Relaxed structures: Mg3IrAu2

In Mg3IrAu2, every Mg atom was replaced by Zn, Cd or In. Each began in the structure of Mg3IrAu2, and the atoms and the lattice relaxed within its symmetry.

Mg3IrAu2 (P4/mmm), relaxed in r2SCAN+D3(BJ)-ATM (our DFT code):
{"group": "P4/mmm", "cell": {"a": 3.15, "c": 9.869}, "sites": [["Au", "2h", 0.5, 0.5, 0.1761], ["Ir", "1d", 0.5, 0.5, 0.5], ["Mg", "1a", 0, 0, 0], ["Mg", "2g", 0, 0, 0.3504]]}

Mg3IrAu2 (P4/mmm), relaxed in rMS-RPBEl (VASP):
{"group": "P4/mmm", "cell": {"a": 3.173, "c": 9.942}, "sites": [["Au", "2h", 0.5, 0.5, 0.1766], ["Ir", "1d", 0.5, 0.5, 0.5], ["Mg", "1a", 0, 0, 0], ["Mg", "2g", 0, 0, 0.3494]]}

Mg3IrAu2 (P4/mmm), relaxed in HSE06 (our DFT code):
{"group": "P4/mmm", "cell": {"a": 3.161, "c": 9.975}, "sites": [["Au", "2h", 0.5, 0.5, 0.1774], ["Ir", "1d", 0.5, 0.5, 0.5], ["Mg", "1a", 0, 0, 0], ["Mg", "2g", 0, 0, 0.3533]]}

Mg3IrAu2 (P4/mmm), relaxed in vdW-DF-cx (SIESTA):
{"group": "P4/mmm", "cell": {"a": 3.178, "c": 9.801}, "sites": [["Au", "2h", 0.5, 0.5, 0.1748], ["Ir", "1d", 0.5, 0.5, 0.5], ["Mg", "1a", 0, 0, 0], ["Mg", "2g", 0, 0, 0.3485]]}

Zn3IrAu2 (P4/mmm), relaxed in PBEsol (our DFT code):
{"group": "P4/mmm", "cell": {"a": 2.99, "c": 9.837}, "sites": [["Au", "2h", 0.5, 0.5, 0.1751], ["Ir", "1d", 0.5, 0.5, 0.5], ["Zn", "1a", 0, 0, 0], ["Zn", "2g", 0, 0, 0.3491]]}

Zn3IrAu2 (P4/mmm), relaxed in r2SCAN+D3(BJ)-ATM (our DFT code):
{"group": "P4/mmm", "cell": {"a": 3.002, "c": 9.854}, "sites": [["Au", "2h", 0.5, 0.5, 0.175], ["Ir", "1d", 0.5, 0.5, 0.5], ["Zn", "1a", 0, 0, 0], ["Zn", "2g", 0, 0, 0.3503]]}

Zn3IrAu2 (P4/mmm), relaxed in rMS-RPBEl (VASP):
{"group": "P4/mmm", "cell": {"a": 3.004, "c": 9.842}, "sites": [["Au", "2h", 0.5, 0.5, 0.175], ["Ir", "1d", 0.5, 0.5, 0.5], ["Zn", "1a", 0, 0, 0], ["Zn", "2g", 0, 0, 0.3486]]}

Zn3IrAu2 (P4/mmm), relaxed in HSE06 (our DFT code):
{"group": "P4/mmm", "cell": {"a": 3.018, "c": 9.968}, "sites": [["Au", "2h", 0.5, 0.5, 0.1768], ["Ir", "1d", 0.5, 0.5, 0.5], ["Zn", "1a", 0, 0, 0], ["Zn", "2g", 0, 0, 0.3531]]}

Cd3IrAu2 (P4/mmm), unstable to distortion according to a learned potential, relaxed in r2SCAN+D3(BJ)-ATM (our DFT code):
{"group": "P4/mmm", "cell": {"a": 3.095, "c": 11.142}, "sites": [["Au", "2h", 0.5, 0.5, 0.1716], ["Cd", "1a", 0, 0, 0], ["Cd", "2g", 0, 0, 0.3458], ["Ir", "1d", 0.5, 0.5, 0.5]]}

Cd3IrAu2 (P4/mmm), unstable to distortion according to a learned potential, relaxed in rMS-RPBEl (VASP) (doubtful: it relaxed to a cell whose proportions differ from the given one's by over 8%):
{"group": "P4/mmm", "cell": {"a": 2.99, "c": 11.96}, "sites": [["Au", "2h", 0.5, 0.5, 0.1708], ["Cd", "1a", 0, 0, 0], ["Cd", "2g", 0, 0, 0.3447], ["Ir", "1d", 0.5, 0.5, 0.5]]}

Cd3IrAu2 (P4/mmm), unstable to distortion according to a learned potential, relaxed in HSE06 (our DFT code):
{"group": "P4/mmm", "cell": {"a": 3.145, "c": 10.944}, "sites": [["Au", "2h", 0.5, 0.5, 0.1739], ["Cd", "1a", 0, 0, 0], ["Cd", "2g", 0, 0, 0.3475], ["Ir", "1d", 0.5, 0.5, 0.5]]}

In3IrAu2 (P4/mmm), unstable to distortion according to a learned potential, relaxed in PBEsol (our DFT code):
{"group": "P4/mmm", "cell": {"a": 3.115, "c": 11.444}, "sites": [["Au", "2h", 0.5, 0.5, 0.1758], ["In", "1a", 0, 0, 0], ["In", "2g", 0, 0, 0.3483], ["Ir", "1d", 0.5, 0.5, 0.5]]}

In3IrAu2 (P4/mmm), unstable to distortion according to a learned potential, relaxed in r2SCAN+D3(BJ)-ATM (our DFT code):
{"group": "P4/mmm", "cell": {"a": 3.111, "c": 11.576}, "sites": [["Au", "2h", 0.5, 0.5, 0.1763], ["In", "1a", 0, 0, 0], ["In", "2g", 0, 0, 0.3492], ["Ir", "1d", 0.5, 0.5, 0.5]]}

In3IrAu2 (P4/mmm), unstable to distortion according to a learned potential, relaxed in rMS-RPBEl (VASP):
{"group": "P4/mmm", "cell": {"a": 3.118, "c": 11.56}, "sites": [["Au", "2h", 0.5, 0.5, 0.1757], ["In", "1a", 0, 0, 0], ["In", "2g", 0, 0, 0.3485], ["Ir", "1d", 0.5, 0.5, 0.5]]}

In3IrAu2 (P4/mmm), unstable to distortion according to a learned potential, relaxed in HSE06 (our DFT code):
{"group": "P4/mmm", "cell": {"a": 3.161, "c": 11.298}, "sites": [["Au", "2h", 0.5, 0.5, 0.1748], ["In", "1a", 0, 0, 0], ["In", "2g", 0, 0, 0.3492], ["Ir", "1d", 0.5, 0.5, 0.5]]}

In3IrAu2 (P4/mmm), unstable to distortion according to a learned potential, relaxed in vdW-DF-cx (SIESTA):
{"group": "P4/mmm", "cell": {"a": 3.168, "c": 11.23}, "sites": [["Au", "2h", 0.5, 0.5, 0.1757], ["In", "1a", 0, 0, 0], ["In", "2g", 0, 0, 0.3477], ["Ir", "1d", 0.5, 0.5, 0.5]]}

In3IrAu2 (P4/mmm), held on the lattice of Mg3IrAu2, relaxed in r2SCAN (our DFT code):
{"group": "P4/mmm", "cell": {"a": 3.159, "c": 9.93}, "sites": [["Au", "2h", 0.5, 0.5, 0.1724], ["In", "1a", 0, 0, 0], ["In", "2g", 0, 0, 0.3435], ["Ir", "1d", 0.5, 0.5, 0.5]]}

In3IrAu2 (P4/mmm), held on the lattice of Mg3IrAu2, relaxed in PBEsol (our DFT code):
{"group": "P4/mmm", "cell": {"a": 3.146, "c": 9.904}, "sites": [["Au", "2h", 0.5, 0.5, 0.1725], ["In", "1a", 0, 0, 0], ["In", "2g", 0, 0, 0.3431], ["Ir", "1d", 0.5, 0.5, 0.5]]}

In3IrAu2 (P4/mmm), held on the lattice of Mg3IrAu2, relaxed in r2SCAN+D3(BJ)-ATM (our DFT code):
{"group": "P4/mmm", "cell": {"a": 3.15, "c": 9.87}, "sites": [["Au", "2h", 0.5, 0.5, 0.1722], ["In", "1a", 0, 0, 0], ["In", "2g", 0, 0, 0.3432], ["Ir", "1d", 0.5, 0.5, 0.5]]}

In3IrAu2 (P4/mmm), held on the lattice of Mg3IrAu2, relaxed in rMS-RPBEl (VASP):
{"group": "P4/mmm", "cell": {"a": 3.173, "c": 9.944}, "sites": [["Au", "2h", 0.5, 0.5, 0.1726], ["In", "1a", 0, 0, 0], ["In", "2g", 0, 0, 0.3433], ["Ir", "1d", 0.5, 0.5, 0.5]]}

In3IrAu2 (P4/mmm), held on the lattice of Mg3IrAu2, relaxed in HSE06 (our DFT code):
{"group": "P4/mmm", "cell": {"a": 3.161, "c": 9.975}, "sites": [["Au", "2h", 0.5, 0.5, 0.1722], ["In", "1a", 0, 0, 0], ["In", "2g", 0, 0, 0.3444], ["Ir", "1d", 0.5, 0.5, 0.5]]}
